Ba3P (P63/mcm)

This crystal was derived from Ba3N (P63/mcm) by replacing N by P.

How was it computed?
The geometry is from PBEsol (VASP, 520 eV cutoff) under symmetry constraints. Single-point runs followed with MS2 (VASP). Values from the machine-learned potential MACE-MPA-0 follow a separate relaxation.

Computing times, on virtual CPUs of a shared server
Method | k-points | One run
PBEsol (VASP) | 6×6×5 | 5 min on 2 CPUs
MS2 (VASP) | 6×6×5 | 25 min on 2 CPUs
MACE-MPA-0 | n/a | under 1 s on 1 CPU
One run is the wall time to compute the 8-atom cell from scratch, at fixed geometry with those k-points, plus any analysis of its bands, orbitals and charges, which differs between methods.

The density of states is a broadened average over interpolated bands, and can be 20% or more from the value at the Fermi level itself. The formation energy's elemental references include orthorhombic P.

Where are the atoms?
The crystal is hexagonal (P63/mcm). Its primitive cell in fractional coordinates:
a, b, c = 7.925, 7.925, 7.924 Å; α, β, γ = 90°, 90°, 120°
P 0 0 0.5
P 0 0 0
Ba 0 0.7014 0.75
Ba 0 0.2986 0.25
Ba 0.7014 0.7014 0.25
Ba 0.7014 0 0.75
Ba 0.2986 0.2986 0.75
Ba 0.2986 0 0.25

What does the calculation predict?
Property | Method and value
Formation energy (eV/atom) | PBEsol gives −0.574, MACE-MPA-0 gives −0.574
Volume per atom (Å³) | PBEsol gives 53.88, MACE-MPA-0 gives 55.90
Bulk modulus (GPa) | MACE-MPA-0 gives 7
Density of states at E_F (states/eV per atom) | PBEsol gives 1.19, MS2 gives 1.04

It has no band gap in PBEsol, and the states at the Fermi level are mainly Ba d and Ba p.

What is known of its stability?
At 0 K, MACE-MPA-0 finds no imaginary vibration in a supercell of 64 atoms.